Relaxed structures: V3Ga

In V3Ga, every V atom was replaced by Nb or Mo. Each began in the structure of V3Ga, and the atoms and the lattice relaxed within its symmetry.

Nb3Ga (Pm-3n), held on the lattice of V3Ga, relaxed in PBEsol (GPAW):
{"group": "Pm-3n", "cell": {"a": 4.74}, "sites": [["Ga", "2a", 0, 0, 0], ["Nb", "6c", 0, 0.5, 0.25]]}
